Crystal record: Mg2GeSiN4 (Pmn21)

The starting structure is a calculated one from the Alexandria database (agm004852084).

How was it computed?
HSE06: hybrid DFT (our DFT code), gave the structure
r2SCAN: meta-GGA DFT (our DFT code), relaxed for itself
PET-OMAD-S: machine-learned potential, relaxed for itself

Computing times, on virtual CPUs of a shared AMD EPYC server
Method | k-points | One run
HSE06 (our DFT code) | 4×5×5 | 99 s on 2 CPUs
HSE06 (VASP) | 3×3×3 | not given
r2SCAN (our DFT code) | 4×5×5 | 61 s on 1 CPU
GLLB-SC (GPAW) | 4×5×5 | not given
OFR2 (VASP) | 4×5×5 | not given
r2SCAN+D3(BJ)-ATM (our DFT code) | 4×5×5 | 31 s on 1 CPU
HISS (our DFT code) | 2×3×3 | 64 s on 1 CPU
PET-OMAD-S | n/a | under 1 s on 1 CPU
One run is the wall time to compute the 16-atom cell from scratch, at fixed geometry with those k-points, plus any analysis of its bands, orbitals and charges, which differs between methods. Semilocal runs correct the energies, forces and stresses of HSE06 (VASP) for a coarse k-mesh, and a single run's time leaves them out.

What does the calculation predict?
Property | HSE06 | r2SCAN | PET-OMAD-S
Band gap (eV) | 4.00 | 3.07 | n/a
Formation energy (eV/atom) | −0.887 | −0.997 | −0.958
Volume per atom (Å³) | 11.08 | 11.11 | 11.19
Bulk modulus (GPa) | n/a | n/a | 162
Harmonic-mean electron mass (m_e) | n/a | 0.302 | n/a
Shear modulus (GPa) | n/a | n/a | 84

In HSE06 the gap is direct; the valence edge is mainly N p; the conduction edge is mainly N s and Ge s.

What is known of its stability?
At 0 K, PBEsol in our DFT code finds no imaginary vibration at the zone centre.

Where are the atoms?
The crystal is orthorhombic (Pmn21). Its primitive cell in fractional coordinates:
a, b, c = 6.128, 5.696, 5.077 Å; α, β, γ = 90°, 90°, 90°
N 0 0.6228 0.8728
N 0.5 0.3772 0.3728
N 0 0.3607 0.3505
N 0.5 0.6393 0.8505
N 0.2399 0.1883 0.9139
N 0.2601 0.8117 0.4139
N 0.7601 0.1883 0.9139
N 0.7399 0.8117 0.4139
Mg 0.2497 0.8312 0.9995
Mg 0.2503 0.1688 0.4995
Mg 0.7503 0.8312 0.9995
Mg 0.7497 0.1688 0.4995
Si 0 0.343 0.0092
Si 0.5 0.657 0.5092
Ge 0 0.6504 0.5088
Ge 0.5 0.3496 0.0088